Relaxed structures: ScIn2Al2N5

In ScIn2Al2N5, one Al atom in 10 was replaced by B, Cd or Pb. All runs used one cell of 50 atoms, in which the atoms and the lattice relaxed.

ScIn2Al2N5 (Imm2), relaxed in r2SCAN:
{"group": "Imm2", "cell": {"a": 3.322, "b": 17.097, "c": 4.602}, "sites": [["Al", "4d", 0, 0.2051, 0.0086], ["In", "4d", 0, 0.3909, 0.0029], ["N", "2b", 0, 0.5, 0.2373], ["N", "4d", 0, 0.1094, 0.2096], ["N", "4d", 0, 0.2885, 0.2852], ["Sc", "2a", 0, 0, 0.0001]]}

ScIn2Al2N5 (Imm2), relaxed in PBEsol:
{"group": "Imm2", "cell": {"a": 3.32, "b": 17.057, "c": 4.593}, "sites": [["Al", "4d", 0, 0.205, 0.0078], ["In", "4d", 0, 0.3913, 0.0029], ["N", "2b", 0, 0.5, 0.2394], ["N", "4d", 0, 0.1089, 0.21], ["N", "4d", 0, 0.2889, 0.2845], ["Sc", "2a", 0, 0, 0.0003]]}

ScIn2Al2N5 (Imm2), relaxed in r2SCAN+rVV10:
{"group": "Imm2", "cell": {"a": 3.315, "b": 17.084, "c": 4.585}, "sites": [["Al", "4d", 0, 0.2051, 0.0083], ["In", "4d", 0, 0.3909, 0.0034], ["N", "2b", 0, 0.5, 0.237], ["N", "4d", 0, 0.1095, 0.2093], ["N", "4d", 0, 0.2885, 0.2852], ["Sc", "2a", 0, 0, 0.0008]]}

ScIn2Al2N5 (Imm2), relaxed in HSE06:
{"group": "Imm2", "cell": {"a": 3.321, "b": 17.04, "c": 4.594}, "sites": [["Al", "4d", 0, 0.295, 0.009], ["In", "4d", 0, 0.1091, 0.0023], ["N", "2a", 0, 0, 0.2371], ["N", "4d", 0, 0.2111, 0.2847], ["N", "4d", 0, 0.3908, 0.211], ["Sc", "2b", 0, 0.5, 0.9989]]}

B substituting for Al in ScIn2Al2N5 (Imm2), 1 in 10, relaxed in r2SCAN:
50
Lattice="-6.6065 0.0008 4.546 3.3002 0.0021 9.0875 -4.9531 8.5341 -2.2689" pbc="T T T"
Al -3.253 3.517 0.085
In -3.26 6.635 0.085
N -6.578 4.927 1.299
N -3.137 4.905 1.424
In -4.964 1.871 2.297
In -1.645 1.922 2.3
Al -4.92 5.038 2.339
Sc -8.269 8.534 2.263
B -1.673 5.017 2.389
N -8.255 6.677 3.228
N -4.985 6.671 3.248
N -1.656 0.027 3.34
N -1.662 3.783 3.446
N -8.259 3.608 3.556
N -4.984 3.627 3.602
In -3.278 6.635 4.509
Sc -0.014 0.011 4.559
Al -6.653 3.511 4.625
Al -3.303 3.546 4.558
In -6.639 6.634 4.623
N -6.603 1.851 5.492
N -3.277 1.895 5.459
N -0.041 1.911 5.452
N -3.291 8.519 5.559
N -3.317 4.935 5.852
N -6.774 4.905 5.953
In -4.936 1.856 6.827
Sc -1.654 8.519 6.81
In -1.654 1.883 6.853
Al -5.001 5.032 6.861
Al -1.644 5.049 6.871
Sc -8.252 8.465 6.854
N -8.266 6.431 7.618
N -4.952 6.677 7.751
N -1.62 6.671 7.806
N -4.939 0.002 7.918
N -1.665 0.007 7.903
N -4.947 3.611 8.11
N -1.622 3.637 8.146
In -6.642 6.639 9.042
Sc 0.016 0.009 9.075
Al -3.292 3.503 9.128
Al -6.621 3.552 9.085
In -3.302 6.687 9.111
N -3.303 1.851 10.02
N 0.002 1.868 10.047
N -6.626 8.505 10.119
N -6.607 4.94 10.377
In -4.972 1.879 11.341
Al -4.947 5.048 11.397

B substituting for Al in ScIn2Al2N5 (Imm2), 1 in 10, relaxed in r2SCAN+rVV10:
50
Lattice="-6.5912 0.0009 4.5287 3.2924 0.0021 9.0527 -4.9417 8.5314 -2.2601" pbc="T T T"
Al -3.248 3.516 0.086
In -3.252 6.634 0.088
N -6.562 4.928 1.298
N -3.128 4.904 1.418
In -4.952 1.872 2.29
In -1.641 1.92 2.296
Al -4.907 5.034 2.33
Sc -8.251 8.531 2.258
B -1.669 5.015 2.373
N -8.235 6.671 3.213
N -4.976 6.666 3.232
N -1.652 0.027 3.326
N -1.659 3.785 3.434
N -8.24 3.61 3.546
N -4.972 3.625 3.59
Sc -0.015 0.011 4.547
Al -3.294 3.544 4.541
In -3.27 6.633 4.492
Al -6.636 3.51 4.608
In -6.624 6.633 4.608
N -3.271 1.894 5.436
N -0.042 1.912 5.428
N -6.589 1.85 5.469
N -3.283 8.516 5.534
N -3.308 4.933 5.831
N -6.762 4.903 5.931
In -4.925 1.854 6.803
In -1.65 1.882 6.83
Al -4.99 5.028 6.831
Al -1.64 5.047 6.845
Sc -8.233 8.464 6.835
Sc -1.651 8.516 6.786
N -8.248 6.43 7.585
N -4.94 6.671 7.716
N -1.615 6.667 7.774
N -4.928 0.002 7.888
N -1.662 0.007 7.873
N -4.934 3.61 8.079
N -1.618 3.636 8.116
Sc 0.017 0.009 9.043
Al -6.607 3.55 9.048
In -6.627 6.638 9.007
Al -3.284 3.507 9.095
In -3.295 6.685 9.078
N -3.294 1.854 9.978
N 0.003 1.868 10.006
N -6.611 8.503 10.077
N -6.593 4.938 10.336
In -4.961 1.88 11.298
Al -4.938 5.044 11.351

Cd substituting for Al in ScIn2Al2N5 (Imm2), 1 in 10, spin-polarized, relaxed in r2SCAN:
50
Lattice="-6.7094 0.0126 4.6417 3.3589 0.0236 9.2894 -5.035 8.5422 -2.3019" pbc="T T T"
Al -3.403 3.488 0.011
In -3.392 6.705 -0.016
N -6.705 8.532 1.127
N -3.612 4.929 1.187
N -6.759 4.936 1.338
In -1.683 1.826 2.296
In -5.025 1.856 2.328
Sc -5.022 8.548 2.322
Al -5.093 5.047 2.354
N -8.389 6.682 3.33
N -5.015 6.689 3.292
N -5.002 0.033 3.477
N -5.018 3.602 3.62
N -8.39 3.624 3.674
N -1.664 3.402 3.822
In -6.684 6.715 4.641
Sc -3.336 0.012 4.654
Al -6.674 3.505 4.663
Al -3.41 3.513 4.723
In -3.382 6.73 4.703
N -6.707 1.885 5.626
N -3.371 1.878 5.644
N 0.028 1.864 5.65
N -10.077 8.562 5.749
N -6.452 4.938 5.85
N -6.708 8.556 5.76
N -3.322 4.951 5.973
Cd -8.393 5.131 6.9
In -5.05 1.891 6.986
In -1.678 1.866 6.962
Al -1.673 5.049 7.003
Al -4.968 5.067 7.019
Sc -5.058 8.555 6.993
N -1.701 6.697 7.924
N -5.027 6.69 7.977
N 1.653 0.042 8.125
N -8.378 6.938 8.137
N -5.018 3.634 8.304
N -1.705 3.605 8.262
Sc -3.358 0.072 9.267
Al -3.353 3.533 9.34
In -3.349 6.701 9.31
Al -6.639 3.52 9.384
In -6.675 6.736 9.36
N -3.354 1.913 10.289
N -0.004 1.889 10.264
N -6.695 4.956 10.638
In -5.012 1.889 11.655
Al -5.038 5.071 11.679
Sc -3.351 0.04 13.92

Cd substituting for Al in ScIn2Al2N5 (Imm2), 1 in 10, spin-polarized, relaxed in PBEsol:
50
Lattice="-6.7015 0.0095 4.6154 3.356 0.0182 9.2383 -5.0292 8.5414 -2.2947" pbc="T T T"
Al -3.393 3.48 0.011
In -3.387 6.71 -0.01
N -6.699 8.521 1.133
N -3.601 4.935 1.184
N -6.753 4.938 1.326
In -5.02 1.844 2.319
In -1.682 1.821 2.305
Al -5.094 5.043 2.341
Cd -1.679 5.101 2.266
Sc -8.364 8.546 2.342
Sc -5.017 8.544 2.313
N -8.382 6.681 3.311
N -5.009 6.689 3.277
N -4.999 0.027 3.467
N -8.382 3.613 3.648
N -5.015 3.592 3.599
N -1.661 3.419 3.761
Al -6.674 3.493 4.633
In -6.682 6.718 4.618
Al -3.38 3.505 4.674
In -3.369 6.73 4.668
N -6.706 1.87 5.594
N -3.367 1.867 5.61
N 0.032 1.856 5.615
N -6.693 8.556 5.725
N -6.448 4.941 5.813
N -3.311 4.951 5.926
In -5.044 1.883 6.941
In -1.672 1.86 6.916
Al -1.666 5.045 6.957
Al -4.952 5.063 6.973
Sc -5.048 8.549 6.953
N -5.018 6.691 7.927
N -1.699 6.696 7.882
N -5.042 0.018 8.011
N 1.656 0.035 8.086
N -8.365 6.95 8.065
N -5.011 3.624 8.249
N -1.698 3.597 8.215
Sc 3.354 0.021 9.235
Sc -3.353 0.077 9.207
Al -6.653 3.511 9.305
Al -3.349 3.527 9.282
In -6.67 6.733 9.298
In -3.346 6.699 9.262
N -3.348 1.903 10.23
N 0 1.872 10.212
N -6.69 4.954 10.567
In -5.007 1.874 11.586
Al -5.037 5.061 11.606

Cd substituting for Al in ScIn2Al2N5 (Imm2), 1 in 10, spin-polarized, relaxed in r2SCAN+rVV10:
50
Lattice="-6.6964 0.0126 4.6234 3.3526 0.0234 9.253 -5.0254 8.5355 -2.2931" pbc="T T T"
Al -3.396 3.485 0.01
In -3.385 6.7 -0.013
N -6.692 8.524 1.122
N -3.604 4.925 1.184
N -6.747 4.932 1.333
In -1.68 1.825 2.291
In -5.016 1.853 2.321
Al -5.085 5.043 2.345
Sc -8.355 8.547 2.348
Sc -5.012 8.541 2.316
N -8.373 6.675 3.317
N -5.005 6.683 3.279
N -4.992 0.032 3.464
N -5.01 3.598 3.606
N -8.374 3.621 3.66
N -1.661 3.403 3.802
Al -6.663 3.502 4.643
In -6.672 6.709 4.625
Al -3.401 3.511 4.7
In -3.375 6.725 4.686
N -6.695 1.883 5.602
N -3.364 1.878 5.619
N 0.029 1.864 5.626
N -6.694 8.55 5.734
N -6.44 4.934 5.827
N -3.315 4.947 5.948
In -1.673 1.866 6.934
Cd -8.376 5.125 6.875
In -5.04 1.891 6.958
Al -1.669 5.044 6.973
Al -4.957 5.063 6.99
Sc -5.049 8.548 6.969
N -5.017 6.685 7.945
N -1.698 6.69 7.892
N -5.033 0.021 8.016
N 1.65 0.042 8.093
N -8.361 6.934 8.101
N -1.701 3.602 8.229
N -5.007 3.631 8.271
Sc -3.352 0.073 9.231
Al -6.627 3.518 9.342
Al -3.346 3.53 9.302
In -6.662 6.731 9.325
In -3.342 6.696 9.277
N -3.348 1.912 10.247
N -0.004 1.888 10.223
N -6.683 4.952 10.596
In -5.003 1.886 11.611
Al -5.029 5.066 11.632
Sc -3.344 0.039 13.87

Cd substituting for Al in ScIn2Al2N5 (Imm2), 1 in 10, spin-polarized, relaxed in HSE06:
50
Lattice="-6.7063 0.0115 4.6435 3.357 0.0217 9.2925 -5.0324 8.5079 -2.3043" pbc="T T T"
Al -3.403 3.476 0.01
In -3.393 6.68 -0.027
N -6.701 8.499 1.12
N -3.603 4.917 1.183
N -6.753 4.923 1.335
In -1.682 1.809 2.279
In -5.022 1.851 2.324
Sc -5.019 8.514 2.314
Al -8.389 5.03 2.393
Al -5.083 5.032 2.351
N -8.384 6.663 3.335
N -5.008 6.67 3.295
N -4.998 0.035 3.473
N -5.015 3.583 3.618
N -8.384 3.604 3.671
N -1.665 3.36 3.844
Sc -3.335 0.013 4.646
In -6.675 6.687 4.632
Al -6.67 3.493 4.666
Al -3.426 3.493 4.739
In -3.382 6.702 4.702
N -6.701 1.873 5.634
N 0.025 1.848 5.663
N -3.369 1.862 5.655
N -6.456 4.925 5.85
N -10.068 8.524 5.752
N -6.709 8.517 5.763
N -3.326 4.935 5.975
Cd -8.389 5.131 6.878
In -5.046 1.877 6.988
In -1.678 1.855 6.966
Al -4.975 5.048 7.022
Al -1.675 5.029 7.007
Sc -5.056 8.518 6.986
N -1.703 6.676 7.927
N -5.027 6.667 7.987
N 1.652 0.04 8.127
N -8.374 6.897 8.148
N -5.017 3.611 8.307
N -1.705 3.584 8.261
Sc -3.357 0.063 9.273
Al -3.35 3.514 9.345
In -3.347 6.672 9.306
Al -6.621 3.499 9.402
In -6.672 6.707 9.362
N -3.353 1.897 10.299
N -0.005 1.877 10.271
N -6.691 4.94 10.642
In -5.011 1.878 11.657
Sc -3.348 0.038 13.914

Pb substituting for Al in ScIn2Al2N5 (Imm2), 1 in 10, relaxed in r2SCAN:
50
Lattice="-6.7167 0.0032 4.6666 3.3619 0.0064 9.3382 -5.0393 8.5531 -2.33" pbc="T T T"
In -3.405 6.738 -0.064
N -3.657 4.951 1.139
N -6.708 8.528 1.121
In -1.683 1.811 2.328
In -5.025 1.854 2.326
Pb -1.681 5.096 2.308
Sc -5.021 8.548 2.316
Al -5.123 5.046 2.357
N -8.399 6.684 3.321
N -4.999 6.687 3.29
N -5.011 0.036 3.493
N -5.009 3.598 3.627
N -8.394 3.622 3.691
N -1.667 3.434 3.815
In -6.683 6.739 4.618
Sc -3.34 0.009 4.672
Al -6.664 3.485 4.663
Al -3.382 3.475 4.747
In -3.408 6.725 4.753
N 0.038 1.835 5.691
N -6.721 1.884 5.658
N -3.388 1.851 5.683
N -6.415 4.956 5.832
N -10.079 8.557 5.77
N -6.718 8.551 5.785
N -3.317 4.929 5.997
In -1.682 1.846 6.986
In -5.057 1.875 7.019
Al -1.674 5.035 7.032
Sc -5.063 8.549 7.022
Al -4.947 5.051 7.056
N -1.714 6.696 7.936
N -5.038 6.676 8.013
N 1.651 0.028 8.178
N -8.384 6.95 8.205
N -5.039 3.621 8.345
N -1.713 3.59 8.297
Sc -3.363 0.084 9.312
Al -0.054 3.481 9.321
In -3.348 6.686 9.346
Al -6.675 3.475 9.433
Al -3.367 3.517 9.383
In -6.657 6.721 9.437
N -3.359 1.901 10.341
N 0.004 1.876 10.315
N -6.707 4.926 10.692
N -3.413 4.942 10.673
In -5.022 1.86 11.713
Al -5.048 5.045 11.731
Sc -3.358 0.025 13.992

Pb substituting for Al in ScIn2Al2N5 (Imm2), 1 in 10, relaxed in PBEsol:
50
Lattice="-6.7062 0.0022 4.6554 3.3562 0.0042 9.3154 -5.0313 8.5391 -2.3261" pbc="T T T"
In -3.398 6.735 -0.066
N -3.629 4.949 1.139
N -6.698 8.511 1.127
In -5.017 1.845 2.32
In -1.681 1.798 2.323
Al -5.111 5.04 2.35
Pb -1.679 5.082 2.306
Sc -5.014 8.533 2.311
N -8.385 6.681 3.31
N -4.988 6.684 3.282
N -5.006 0.036 3.49
N -5.004 3.588 3.617
N -8.38 3.609 3.676
N -1.666 3.422 3.8
Al -6.66 3.474 4.647
In -6.674 6.735 4.603
Sc -3.336 0.007 4.661
Al -3.382 3.466 4.732
In -3.401 6.717 4.741
N -6.711 1.871 5.646
N -3.382 1.838 5.67
N 0.036 1.823 5.677
N -6.426 4.953 5.819
N -10.063 8.541 5.764
N -6.707 8.537 5.777
N -3.316 4.925 5.979
In -1.68 1.837 6.97
In -5.049 1.865 7.003
Al -4.943 5.044 7.037
Al -1.671 5.028 7.011
Sc -5.055 8.533 7.004
N -1.712 6.693 7.916
N -5.032 6.673 7.993
N 1.65 0.026 8.165
N -8.371 6.933 8.174
N -5.031 3.609 8.321
N -1.708 3.58 8.276
Sc -3.358 0.081 9.289
Al -0.047 3.469 9.293
In -3.343 6.678 9.323
Al -6.663 3.465 9.406
Al -3.36 3.508 9.354
In -6.648 6.713 9.413
N -3.354 1.887 10.314
N 0.005 1.861 10.29
N -3.403 4.936 10.643
N -6.697 4.921 10.661
In -5.014 1.848 11.682
Al -5.039 5.036 11.696
Sc -3.353 0.023 13.96

Pb substituting for Al in ScIn2Al2N5 (Imm2), 1 in 10, relaxed in r2SCAN+rVV10:
50
Lattice="-6.7023 0.0032 4.6514 3.3548 0.0065 9.308 -5.0285 8.5428 -2.3225" pbc="T T T"
In -3.397 6.731 -0.063
N -3.646 4.945 1.136
N -6.693 8.518 1.116
In -1.68 1.811 2.321
In -5.014 1.851 2.32
Al -5.111 5.04 2.349
Pb -1.678 5.092 2.299
Sc -5.01 8.538 2.311
N -8.38 6.676 3.308
N -4.987 6.678 3.278
N -5 0.036 3.481
N -4.998 3.594 3.615
N -8.376 3.618 3.68
N -1.664 3.433 3.801
Al -6.65 3.481 4.647
In -6.669 6.731 4.604
Sc -3.332 0.009 4.66
Al -3.376 3.472 4.729
In -3.401 6.717 4.74
N -6.706 1.883 5.639
N -3.38 1.849 5.663
N 0.038 1.833 5.671
N -10.057 8.546 5.749
N -6.403 4.95 5.813
N -6.703 8.541 5.765
N -3.311 4.923 5.978
In -1.678 1.844 6.964
In -5.046 1.874 6.997
Al -4.936 5.044 7.033
Al -1.67 5.028 7.008
Sc -5.053 8.538 7.004
N -1.71 6.688 7.908
N -5.028 6.667 7.987
N 1.647 0.028 8.152
N -8.366 6.941 8.179
N -5.028 3.617 8.318
N -1.71 3.585 8.27
Sc -3.356 0.083 9.283
Al -0.053 3.476 9.289
In -3.34 6.678 9.318
Al -6.66 3.471 9.401
Al -3.359 3.513 9.351
In -6.643 6.712 9.409
N -3.352 1.898 10.306
N 0.004 1.874 10.28
N -3.405 4.936 10.639
N -6.692 4.919 10.657
In -5.011 1.857 11.677
Al -5.037 5.039 11.691
Sc -3.351 0.025 13.95

Pb substituting for Al in ScIn2Al2N5 (Imm2), 1 in 10, relaxed in HSE06:
50
Lattice="-6.7122 0.003 4.6578 3.3589 0.0064 9.3195 -5.0353 8.5265 -2.3251" pbc="T T T"
In -3.4 6.717 -0.062
N -3.639 4.94 1.149
N -6.703 8.501 1.119
In -1.682 1.803 2.321
In -5.022 1.85 2.32
Pb -1.679 5.072 2.303
Sc -5.017 8.523 2.308
Al -5.117 5.033 2.355
N -8.393 6.669 3.32
N -4.997 6.672 3.291
N -5.009 0.035 3.482
N -5.007 3.583 3.62
N -8.388 3.606 3.682
N -1.668 3.429 3.796
In -6.68 6.717 4.608
Sc -3.34 0.009 4.658
Al -6.66 3.473 4.658
Al -3.38 3.464 4.74
In -3.402 6.704 4.738
N -3.383 1.842 5.677
N 0.035 1.828 5.685
N -6.716 1.873 5.654
N -6.424 4.945 5.828
N -6.715 8.526 5.772
N -3.315 4.922 5.983
In -1.681 1.843 6.971
In -5.052 1.871 7.002
Al -4.945 5.037 7.044
Al -1.672 5.023 7.021
Sc -5.059 8.523 7.001
N -1.711 6.681 7.93
N -5.034 6.661 8.003
N -5.036 0.006 8.084
N 1.651 0.027 8.157
N -8.379 6.908 8.179
N -5.035 3.604 8.327
N -1.711 3.575 8.28
Sc -3.361 0.077 9.291
Al -0.054 3.469 9.307
In -3.346 6.665 9.326
Al -6.672 3.464 9.416
Al -3.365 3.503 9.367
In -6.656 6.701 9.412
N -3.357 1.888 10.326
N 0.003 1.864 10.301
N -6.703 4.918 10.667
N -3.41 4.932 10.651
In -5.02 1.857 11.686
Al -5.045 5.033 11.709
Sc -3.357 0.024 13.958
